Na2Sn2O5 (P4/mmm)

This crystal was built from Na2Hf2O5 (P4/mmm) by replacing Hf by Sn.

We optimised the atoms and lattice with plane-wave PBE in our DFT code, keeping the symmetry. For comparison we relaxed it with the machine-learned potential SevenNet-l3i5.

Computing times, on virtual CPUs of a shared Intel Xeon (Granite Rapids) server
Method | k-points | One run
PBE (our DFT code) | 8×8×4 | 39 s on 1 CPU
r2SCAN (VASP) | 8×8×4 | not given
SevenNet-l3i5 | n/a | under 1 s on 1 CPU
One run is the wall time to compute the 9-atom cell from scratch, at fixed geometry with those k-points, plus any analysis of its bands, orbitals and charges, which differs between methods.

A machine-learned potential finds that this structure, once disturbed, distorts and gains at least 45 meV per atom.

The crystal is tetragonal, P4/mmm (No. 123), with a = 3.943 Å, c = 8.236 Å. Its sites are O 4i (0, 1/2, 0.199), 1d (1/2, 1/2, 1/2); Na 1a (0, 0, 0), 1b (0, 0, 1/2); Sn 2h (1/2, 1/2, 0.255).

Method | Formation energy (eV/atom) | Volume per atom (Å³) | Highest phonon at Γ (cm⁻¹)
PBE | −1.453 | 14.23 | 718
SevenNet-l3i5 | −1.489 | 14.20 | 721

It has no band gap in PBE, and the states at the Fermi level are mainly O p.

At 0 K, PBE finds it unstable against strain.